Relaxed structures: Mo2N

Biaxial strain was applied to Mo2N in the (001) plane. Positive strain is tensile. The atoms and the rest of the lattice relaxed, so that the only stress is the imposed one.

Mo2N (I41/amd), unstable to distortion according to a learned potential, relaxed in PBEsol (VASP):
{"group": "I4_1/amd", "origin": 2, "cell": {"a": 4.216, "c": 7.958}, "sites": [["Mo", "8e", 0, 0.25, 0.1144], ["N", "4b", 0, 0.25, 0.375]]}

Mo2N (I41/amd), -2.4% biaxial strain in the (001) plane, relaxed in PBEsol (VASP):
{"group": "I4_1/amd", "origin": 2, "cell": {"a": 4.115, "c": 8.149}, "sites": [["Mo", "8e", 0, 0.25, 0.1172], ["N", "4b", 0, 0.25, 0.375]]}

Mo2N (I41/amd), -1.2% biaxial strain in the (001) plane, relaxed in PBEsol (VASP):
{"group": "I4_1/amd", "origin": 2, "cell": {"a": 4.165, "c": 8.056}, "sites": [["Mo", "8e", 0, 0.25, 0.116], ["N", "4b", 0, 0.25, 0.375]]}

Mo2N (I41/amd), +1.2% biaxial strain in the (001) plane, relaxed in PBEsol (VASP):
{"group": "I4_1/amd", "origin": 2, "cell": {"a": 4.266, "c": 7.858}, "sites": [["Mo", "8e", 0, 0.25, 0.1125], ["N", "4b", 0, 0.25, 0.375]]}

Mo2N (I41/amd), +2.4% biaxial strain in the (001) plane, relaxed in PBEsol (VASP):
{"group": "I4_1/amd", "origin": 2, "cell": {"a": 4.317, "c": 7.763}, "sites": [["Mo", "8e", 0, 0.25, 0.1106], ["N", "4b", 0, 0.25, 0.375]]}

Mo2N (I41/amd), +2.4% biaxial strain in the (001) plane, relaxed in r2SCAN (VASP):
{"group": "I4_1/amd", "origin": 2, "cell": {"a": 4.359, "c": 7.745}, "sites": [["Mo", "8e", 0, 0.25, 0.1077], ["N", "4b", 0, 0.25, 0.375]]}

Mo2N (I41/amd), +2.4% biaxial strain in the (001) plane, other dimensions held, relaxed in PBEsol (VASP):
{"group": "I4_1/amd", "origin": 2, "cell": {"a": 4.317, "c": 7.958}, "sites": [["Mo", "8e", 0, 0.25, 0.1142], ["N", "4b", 0, 0.25, 0.375]]}
